Crystal record: Na2Li2AgCl3Br2 (Imm2)

Na2Li2AgCl3Br2 was derived from Na4AgF3Br2 (Immm; itself made from NaF by substitution) by replacing F by Cl, then replacing 50% of the Na by Li in an ordered pattern.

Method
PBEsol: plane-wave DFT, gave the structure
PBE0: hybrid DFT, at the PBEsol geometry
PET-MAD-S 1.6: machine-learned potential, relaxed for itself

Computing times, on virtual CPUs of a shared Intel Xeon (Granite Rapids) server
Method | k-points | One run
PBEsol | 6×6×6 | 1.7 min on 1 CPU
r2SCAN | 6×6×6 | 58 s on 1 CPU
PBE0 | 4×4×4 | 3.4 min on 2 CPUs
PET-MAD-S 1.6 | n/a | under 1 s on 1 CPU
One run is the wall time to compute the 10-atom cell from scratch, at fixed geometry with those k-points, plus any analysis of its bands, orbitals and charges, which differs between methods.

The formation energy's elemental references include the Br2 molecule.

Structure
data_Na2Li2AgCl3Br2
_symmetry_space_group_name_H-M 'Imm2'
_symmetry_Int_Tables_number 44
_cell_length_a 3.88
_cell_length_b 5.563
_cell_length_c 19.387
_cell_angle_alpha 90
_cell_angle_beta 90
_cell_angle_gamma 90
loop_
_atom_site_label
_atom_site_fract_x
_atom_site_fract_y
_atom_site_fract_z
Cl1 0.5 0 0.1036
Cl2 0.5 0 0.4883
Cl3 0 0.5 0.4086
Na1 0 0 0.808
Li1 0 0 0.1961
Na2 0 0 0.5897
Li2 0 0 0.403
Br1 0.5 0 0.3004
Br2 0 0.5 0.1975
Ag1 0 0 0.0047

Ag has 6 Cl at 2.69 to 2.80 Å.

Properties
Property | Method and value
Band gap (eV) | PBEsol gives 2.83, PBE0 gives 5.24
Formation energy (eV/atom) | PBEsol gives −1.477, PET-MAD-S 1.6 gives −1.698
Volume per atom (Å³) | PBEsol gives 20.92, PET-MAD-S 1.6 gives 21.57
Harmonic-mean electron mass (m_e) | PBEsol gives 0.405
Long-wavelength refractive index | PBEsol gives 1.84

In PBEsol the gap is indirect; the valence edge is mainly Ag d and Cl p.

Stability
At 0 K, PBEsol finds it unstable, with imaginary vibration at the zone centre (down to 97i cm⁻¹).